Crystal record: In2AlNAs2 (P3m1)

This crystal was modelled from In2AlPAs2 (P3m1; itself made from InAs by substitution) by replacing P by N.

The geometry is from PBEsol (VASP, 520 eV cutoff) under symmetry constraints.

Computing times, on virtual CPUs of a shared server
Method | k-points | One run
PBEsol (VASP) | 10×10×4 | 1.8 min on 1 CPU
One run is the wall time to compute the 6-atom cell from scratch, at fixed geometry with those k-points, plus any analysis of its bands, orbitals and charges, which differs between methods.

The density of states is a broadened average over interpolated bands, and can be 20% or more from the value at the Fermi level itself.

The crystal is trigonal, P3m1 (No. 156), with a = 3.929 Å, c = 9.825 Å. Its sites are Al 1a (0, 0, 0.252); N 1c (2/3, 1/3, 0.665); As 1a (0, 0, 0.003), 1b (1/3, 2/3, 0.339); In 1c (2/3, 1/3, 0.884), 1b (1/3, 2/3, 0.608).

Property | PBEsol
Formation energy (eV/atom) | −0.058
Volume per atom (Å³) | 21.89
Density of states at E_F (states/eV per atom) | 0.12

It has no band gap in PBEsol.